Relaxed structures: Bi4S3Se3

In a sheet of Bi4S3Se3, every S atom was replaced by O or Te. Each began in the structure of Bi4S3Se3, and the atoms and the in-plane lattice relaxed within its symmetry.

A sheet of Bi4S3Se3, relaxed in PBE (VASP):
10
Lattice="7.1338 0 0 0 4.1158 0 0 0 19.9004" pbc="T T F"
Se 1.202 2.058 6.467
S 4.743 0 6.596
Bi 5.904 2.058 8.011
Bi 2.421 0 8.056
Se 0 0 9.95
S 3.567 2.058 9.95
Bi 4.713 0 11.845
Bi 1.23 2.058 11.89
S 2.391 0 13.304
Se 5.932 2.058 13.433

A sheet of Bi4O3Se3, unstable to distortion according to a learned potential, relaxed in PBE (VASP):
10
Lattice="6.8605 0 0 0 3.873 0 0 0 19.4346" pbc="T T F"
Se 1.328 1.936 6.368
O 4.59 0 7.096
Bi 5.661 1.936 7.76
Bi 2.557 0 8.112
Se 0 0 9.717
O 3.43 1.936 9.717
Bi 4.304 0 11.322
Bi 1.199 1.936 11.675
O 2.271 0 12.338
Se 5.533 1.936 13.067
